Crystal record: Ni2N (Pnnm)

Ni2N was modelled from Mn2N (Pnnm) by replacing Mn by Ni.

Method
We optimised the atoms and lattice with plane-wave PBEsol in Quantum ESPRESSO, keeping the symmetry. For comparison we relaxed it with the machine-learned potential SevenNet-0.

Computing times, on virtual CPUs of a shared Intel Xeon server
Method | k-points | One run
PBEsol (Quantum ESPRESSO) | 9×8×14 | 73 s on 8 CPUs
r2SCAN (VASP) | 9×8×14 | not given
MGGAC (VASP) | 9×8×14 | not given
HSE06 (VASP) | 5×5×8 | not given
SevenNet-0 | n/a | under 1 s on 1 CPU
PBEsol+DMFT (w2dynamics) | 12×8×8 | not given
One run is the wall time to compute the 6-atom cell from scratch, at fixed geometry with those k-points, plus any analysis of its bands, orbitals and charges, which differs between methods. DMFT's k-points and times are for primitive cells, which can have fewer atoms, and one run covers its bands and all the iterations of its loop.

A machine-learned potential finds that this structure, once disturbed, distorts and gains at least 19 meV per atom. The properties listed below are for a state with no moment on Ni. The density of states is a broadened average over interpolated bands, and can be 20% or more from the value at the Fermi level itself.

Properties
Method | Formation energy (eV/atom) | Volume per atom (Å³) | Bulk modulus (GPa) | Density of states within 0.4 eV of E_F (states/eV per atom)
PBEsol | 0.123 | 9.28 | n/a | 0.94
SevenNet-0 | 0.083 | 9.42 | 217 | n/a

It has no band gap in PBEsol, and the states at the Fermi level are mainly Ni d. Dynamical mean-field theory (PBEsol+DMFT in w2dynamics; U = 8.9 eV and J = 0.93 eV on Ni d; a static U of 6 eV on N p) describes the paramagnet at 600 K. Such results depend on U and J, and some true Mott insulators stay metals. The paramagnet is a Fermi liquid. It has a mass enhancement of 1.4 and no large unscreened d moment.

Stability
At 0 K, SevenNet-0 finds no imaginary vibration in a supercell of 48 atoms. In PBEsol it is unstable against its elements.

Structure
data_Ni2N
_symmetry_space_group_name_H-M 'Pnnm'
_symmetry_Int_Tables_number 58
_cell_length_a 4.196
_cell_length_b 4.79
_cell_length_c 2.769
_cell_angle_alpha 90
_cell_angle_beta 90
_cell_angle_gamma 90
loop_
_atom_site_label
_atom_site_fract_x
_atom_site_fract_y
_atom_site_fract_z
N1 0 0 0
Ni1 0.2551 0.3178 0